Relaxed structures: Au2P3

In Au2P3, a fraction x of the P atoms was replaced by As. Every composition used one cell of 10 atoms with 6 of these sites, and the atoms and the lattice relaxed.

Au4AsP5 (Cm), relaxed in PBEsol (Quantum ESPRESSO):
{"group": "Cm", "cell": {"a": 5.854, "b": 14.569, "c": 4.755, "beta": 110.11}, "sites": [["As", "2a", 0.209, 0.5, 0.5062], ["Au", "4b", 0.246, 0.2469, 0.4932], ["Au", "4b", 0.4999, 0.3863, 0.999], ["P", "2a", 0.3022, 0, 0.5232], ["P", "4b", 0.1763, 0.374, 0.1768], ["P", "4b", 0.3222, 0.1211, 0.8163]]}

Au2As2P (C2/m), relaxed in PBEsol (Quantum ESPRESSO):
{"group": "C2/m", "cell": {"a": 6.041, "b": 15.386, "c": 4.831, "beta": 111.45}, "sites": [["As", "8j", 0.1907, 0.3813, 0.2069], ["Au", "4f", 0.25, 0.25, 0.5], ["Au", "4g", 0, 0.0998, 0], ["P", "4i", 0.1927, 0.5, 0.5228]]}

Au4As5P (Cm), relaxed in PBEsol (Quantum ESPRESSO):
{"group": "Cm", "cell": {"a": 6.075, "b": 15.439, "c": 4.915, "beta": 111.91}, "sites": [["As", "2a", 0.2061, 0.5, 0.5382], ["As", "4b", 0.1916, 0.3771, 0.1988], ["As", "4b", 0.3079, 0.1193, 0.795], ["Au", "4b", 0.0076, 0.1059, 0.0109], ["Au", "4b", 0.2421, 0.2458, 0.4836], ["P", "2a", 0.2955, 0, 0.4855]]}

Au2As3 (C2/m), relaxed in PBEsol (Quantum ESPRESSO):
{"group": "C2/m", "cell": {"a": 6.106, "b": 15.584, "c": 4.953, "beta": 112.63}, "sites": [["As", "4i", 0.2178, 0.5, 0.5358], ["As", "8j", 0.1931, 0.377, 0.1998], ["Au", "4f", 0.25, 0.25, 0.5], ["Au", "4g", 0, 0.1156, 0]]}
